Relaxed structures: AgIn2

Biaxial strain was applied to AgIn2 in the (110) plane. Positive strain is tensile. The atoms and the rest of the lattice relaxed, so that the only stress is the imposed one.

AgIn2 (I4/mcm), relaxed in vdW-DF-cx (VASP):
{"group": "I4/mcm", "cell": {"a": 6.814, "c": 5.686}, "sites": [["Ag", "4a", 0, 0, 0.25], ["In", "8h", 0.1551, 0.3449, 0.5]]}

AgIn2 (I4/mcm), relaxed in r2SCAN+D4+SOC (our DFT code):
{"group": "I4/mcm", "cell": {"a": 6.812, "c": 5.708}, "sites": [["Ag", "4a", 0, 0, 0.25], ["In", "8h", 0.155, 0.345, 0.5]]}

AgIn2 (I4/mcm), relaxed in TM (VASP):
{"group": "I4/mcm", "cell": {"a": 6.798, "c": 5.617}, "sites": [["Ag", "4a", 0, 0, 0.25], ["In", "8h", 0.1551, 0.3449, 0.5]]}

AgIn2 (I4/mcm), relaxed in HISS (our DFT code):
{"group": "I4/mcm", "cell": {"a": 6.928, "c": 5.606}, "sites": [["Ag", "4a", 0, 0, 0.25], ["In", "8h", 0.1552, 0.3448, 0.5]]}

AgIn2 (I4/mcm), relaxed in LDA (SIESTA):
{"group": "I4/mcm", "cell": {"a": 6.744, "c": 5.571}, "sites": [["Ag", "4a", 0, 0, 0.25], ["In", "8h", 0.1547, 0.3453, 0.5]]}

AgIn2 (I4/mcm), -1.5% biaxial strain in the (110) plane, relaxed in r2SCAN (our DFT code):
{"group": "Fmmm", "cell": {"a": 5.65, "b": 9.546, "c": 9.919}, "sites": [["Ag", "8f", 0.25, 0.25, 0.25], ["In", "8h", 0, 0.1571, 0], ["In", "8i", 0, 0, 0.3475]]}

AgIn2 (I4/mcm), -1.5% biaxial strain in the (110) plane, relaxed in PBEsol (our DFT code):
{"group": "Fmmm", "cell": {"a": 5.581, "b": 9.461, "c": 9.819}, "sites": [["Ag", "8f", 0.25, 0.25, 0.25], ["In", "8h", 0, 0.1569, 0.5], ["In", "8i", 0, 0, 0.1528]]}

AgIn2 (I4/mcm), -1.5% biaxial strain in the (110) plane, relaxed in r2SCAN+D4+SOC (our DFT code):
{"group": "Fmmm", "cell": {"a": 5.623, "b": 9.489, "c": 9.863}, "sites": [["Ag", "8f", 0.25, 0.25, 0.25], ["In", "8h", 0, 0.1571, 0.5], ["In", "8i", 0, 0, 0.1523]]}

AgIn2 (I4/mcm), -1.5% biaxial strain in the (110) plane, relaxed in TM (VASP):
{"group": "Fmmm", "cell": {"a": 5.53, "b": 9.471, "c": 9.82}, "sites": [["Ag", "8f", 0.25, 0.25, 0.25], ["In", "8h", 0, 0.1568, 0], ["In", "8i", 0, 0, 0.3473]]}

AgIn2 (I4/mcm), -1.5% biaxial strain in the (110) plane, relaxed in HSE06 (our DFT code):
{"group": "Fmmm", "cell": {"a": 5.534, "b": 9.696, "c": 10.078}, "sites": [["Ag", "8f", 0.25, 0.25, 0.25], ["In", "8h", 0, 0.1568, 0], ["In", "8i", 0, 0, 0.3474]]}

AgIn2 (I4/mcm), -1.5% biaxial strain in the (110) plane, relaxed in HISS (our DFT code):
{"group": "Fmmm", "cell": {"a": 5.515, "b": 9.657, "c": 10.041}, "sites": [["Ag", "8f", 0.25, 0.25, 0.25], ["In", "8h", 0, 0.1566, 0.5], ["In", "8i", 0, 0, 0.1523]]}

AgIn2 (I4/mcm), -3% biaxial strain in the (110) plane, relaxed in r2SCAN (our DFT code):
{"group": "Fmmm", "cell": {"a": 5.564, "b": 9.4, "c": 10.114}, "sites": [["Ag", "8f", 0.25, 0.25, 0.25], ["In", "8h", 0, 0.1588, 0], ["In", "8i", 0, 0, 0.3499]]}

AgIn2 (I4/mcm), -3% biaxial strain in the (110) plane, relaxed in PBEsol (our DFT code):
{"group": "Fmmm", "cell": {"a": 5.496, "b": 9.317, "c": 10.004}, "sites": [["Ag", "8f", 0.25, 0.25, 0.25], ["In", "8h", 0, 0.1584, 0.5], ["In", "8i", 0, 0, 0.1503]]}

AgIn2 (I4/mcm), -3% biaxial strain in the (110) plane, relaxed in r2SCAN+D4+SOC (our DFT code):
{"group": "Fmmm", "cell": {"a": 5.537, "b": 9.344, "c": 10.058}, "sites": [["Ag", "8f", 0.25, 0.25, 0.25], ["In", "8h", 0, 0.1588, 0], ["In", "8i", 0, 0, 0.3501]]}

AgIn2 (I4/mcm), -3% biaxial strain in the (110) plane, relaxed in TM (VASP):
{"group": "Fmmm", "cell": {"a": 5.446, "b": 9.326, "c": 9.981}, "sites": [["Ag", "8f", 0.25, 0.25, 0.25], ["In", "8h", 0, 0.1588, 0], ["In", "8i", 0, 0, 0.3495]]}

AgIn2 (I4/mcm), -3% biaxial strain in the (110) plane, relaxed in HSE06 (our DFT code):
{"group": "Fmmm", "cell": {"a": 5.45, "b": 9.548, "c": 10.232}, "sites": [["Ag", "8f", 0.25, 0.25, 0.25], ["In", "8h", 0, 0.1575, 0], ["In", "8i", 0, 0, 0.3501]]}

AgIn2 (I4/mcm), -3% biaxial strain in the (110) plane, relaxed in HISS (our DFT code):
{"group": "Fmmm", "cell": {"a": 5.431, "b": 9.51, "c": 10.192}, "sites": [["Ag", "8f", 0.25, 0.25, 0.25], ["In", "8h", 0, 0.1575, 0], ["In", "8i", 0, 0, 0.3505]]}

AgIn2 (I4/mcm), -4.5% biaxial strain in the (110) plane, relaxed in r2SCAN (our DFT code):
{"group": "Fmmm", "cell": {"a": 5.478, "b": 9.255, "c": 10.229}, "sites": [["Ag", "8f", 0.25, 0.25, 0.25], ["In", "8h", 0, 0.1601, 0], ["In", "8i", 0, 0, 0.3517]]}

AgIn2 (I4/mcm), -4.5% biaxial strain in the (110) plane, relaxed in PBEsol (our DFT code):
{"group": "Fmmm", "cell": {"a": 5.411, "b": 9.173, "c": 10.117}, "sites": [["Ag", "8f", 0.25, 0.25, 0.25], ["In", "8h", 0, 0.1595, 0.5], ["In", "8i", 0, 0, 0.1486]]}

AgIn2 (I4/mcm), -4.5% biaxial strain in the (110) plane, relaxed in vdW-DF-cx (VASP):
{"group": "Fmmm", "cell": {"a": 5.43, "b": 9.202, "c": 10.152}, "sites": [["Ag", "8f", 0.25, 0.25, 0.25], ["In", "8h", 0, 0.1594, 0], ["In", "8i", 0, 0, 0.3515]]}

AgIn2 (I4/mcm), -4.5% biaxial strain in the (110) plane, relaxed in r2SCAN+D4+SOC (our DFT code):
{"group": "Fmmm", "cell": {"a": 5.452, "b": 9.2, "c": 10.167}, "sites": [["Ag", "8f", 0.25, 0.25, 0.25], ["In", "8h", 0, 0.16, 0], ["In", "8i", 0, 0, 0.3519]]}

AgIn2 (I4/mcm), -4.5% biaxial strain in the (110) plane, relaxed in TM (VASP):
{"group": "Fmmm", "cell": {"a": 5.362, "b": 9.182, "c": 10.082}, "sites": [["Ag", "8f", 0.25, 0.25, 0.25], ["In", "8h", 0, 0.1599, 0.5], ["In", "8i", 0, 0, 0.1491]]}

AgIn2 (I4/mcm), -4.5% biaxial strain in the (110) plane, relaxed in HSE06 (our DFT code):
{"group": "Fmmm", "cell": {"a": 5.365, "b": 9.401, "c": 10.351}, "sites": [["Ag", "8f", 0.25, 0.25, 0.25], ["In", "8h", 0, 0.1586, 0], ["In", "8i", 0, 0, 0.3526]]}

AgIn2 (I4/mcm), -4.5% biaxial strain in the (110) plane, relaxed in HISS (our DFT code):
{"group": "Fmmm", "cell": {"a": 5.347, "b": 9.363, "c": 10.306}, "sites": [["Ag", "8f", 0.25, 0.25, 0.25], ["In", "8h", 0, 0.1587, 0], ["In", "8i", 0, 0, 0.3529]]}

AgIn2 (I4/mcm), -4.5% biaxial strain in the (110) plane, relaxed in LDA (SIESTA):
{"group": "Fmmm", "cell": {"a": 5.32, "b": 9.109, "c": 10.022}, "sites": [["Ag", "8f", 0.25, 0.25, 0.25], ["In", "8h", 0, 0.159, 0], ["In", "8i", 0, 0, 0.3515]]}

AgIn2 (I4/mcm), -4.5% biaxial strain in the (110) plane, other dimensions held, relaxed in r2SCAN (our DFT code):
{"group": "Fmmm", "cell": {"a": 5.478, "b": 9.255, "c": 9.691}, "sites": [["Ag", "8f", 0.25, 0.25, 0.25], ["In", "8h", 0, 0.1572, 0], ["In", "8i", 0, 0, 0.3486]]}

AgIn2 (I4/mcm), -4.5% biaxial strain in the (110) plane, other dimensions held, relaxed in PBEsol (our DFT code):
{"group": "Fmmm", "cell": {"a": 5.411, "b": 9.173, "c": 9.605}, "sites": [["Ag", "8f", 0.25, 0.25, 0.25], ["In", "8h", 0, 0.1569, 0.5], ["In", "8i", 0, 0, 0.1514]]}

AgIn2 (I4/mcm), -4.5% biaxial strain in the (110) plane, other dimensions held, relaxed in r2SCAN+D4+SOC (our DFT code):
{"group": "Fmmm", "cell": {"a": 5.452, "b": 9.2, "c": 9.633}, "sites": [["Ag", "8f", 0.25, 0.25, 0.25], ["In", "8h", 0, 0.1571, 0], ["In", "8i", 0, 0, 0.3488]]}

AgIn2 (I4/mcm), -4.5% biaxial strain in the (110) plane, other dimensions held, relaxed in TM (VASP):
{"group": "Fmmm", "cell": {"a": 5.362, "b": 9.182, "c": 9.615}, "sites": [["Ag", "8f", 0.25, 0.25, 0.25], ["In", "8h", 0, 0.1572, 0.5], ["In", "8i", 0, 0, 0.1514]]}

AgIn2 (I4/mcm), -4.5% biaxial strain in the (110) plane, other dimensions held, relaxed in HSE06 (our DFT code):
{"group": "Fmmm", "cell": {"a": 5.365, "b": 9.401, "c": 9.844}, "sites": [["Ag", "8f", 0.25, 0.25, 0.25], ["In", "8h", 0, 0.1565, 0], ["In", "8i", 0, 0, 0.3488]]}

AgIn2 (I4/mcm), -4.5% biaxial strain in the (110) plane, other dimensions held, relaxed in HISS (our DFT code):
{"group": "Fmmm", "cell": {"a": 5.347, "b": 9.363, "c": 9.804}, "sites": [["Ag", "8f", 0.25, 0.25, 0.25], ["In", "8h", 0, 0.1566, 0], ["In", "8i", 0, 0, 0.349]]}
